Ru2GeTi (P4/mmm)

Ru2GeTi was modelled from Ru2GeSi (P4/mmm; itself made from CoSi by substitution) by replacing Si by Ti.

Method
The geometry is from PBEsol (420 eV cutoff) under symmetry constraints. Values from the machine-learned potential MACE-MPA-0 follow a separate relaxation.

Computing times, on virtual CPUs of a shared Intel Xeon (Granite Rapids) server
Method | k-points | One run
PBEsol | 12×12×6 | 38 s on 1 CPU
r2SCAN | 12×12×6 | 64 s on 1 CPU
MACE-MPA-0 | n/a | under 1 s on 1 CPU
One run is the wall time to compute the 4-atom cell from scratch, at fixed geometry with those k-points, plus any analysis of its bands, orbitals and charges, which differs between methods.

The plasma energy is the unscreened one, from the bands' slopes on the Fermi surface, which was sampled on a fine grid of its own, and not on the k-mesh. It is not the plasmon's energy, which is shifted by transitions between bands. Among metals that have been measured, Drude fits to optical data mostly come within 10% of such values for simple and noble metals. They are up to about 40% lower for transition metals and their compounds, and lower still for strongly correlated ones. The mean over directions is a root mean square, and can be far from the value in any one direction: here the values in the basal plane and along c differ by a factor of up to 1.8. The resistivity is only the part that phonons cause in a perfect, ordered crystal, by the Boltzmann equation with harmonic phonons and no thermal expansion. In tests, half of 39 compounds measured 1.2 to 2 times PBEsol's, in part from their defects. A third measured more, carbides often several times as much, and a few somewhat less. The mean over directions is the inverse of the mean conductivity, and is near a polycrystal's value.

Structure
data_Ru2GeTi
_symmetry_space_group_name_H-M 'P4/mmm'
_symmetry_Int_Tables_number 123
_cell_length_a 3.049
_cell_length_b 3.049
_cell_length_c 5.924
_cell_angle_alpha 90
_cell_angle_beta 90
_cell_angle_gamma 90
loop_
_atom_site_label
_atom_site_fract_x
_atom_site_fract_y
_atom_site_fract_z
Ti1 0.5 0.5 0
Ge1 0.5 0.5 0.5
Ru1 0 0 0.2544

Properties
Property | PBEsol | MACE-MPA-0
Formation energy (eV/atom) | −0.580 | −0.564
Volume per atom (Å³) | 13.76 | 14.11
Resistivity from phonons at 300 K (mean over directions), in μΩ cm | 26.4 | n/a
Drude plasma energy (mean over directions), in eV | 3.48 | n/a

It has no band gap in PBEsol, and the states at the Fermi level are mainly Ti d and Ru d.

Stability
At 0 K, PBEsol finds no imaginary vibration in a supercell of 72 atoms.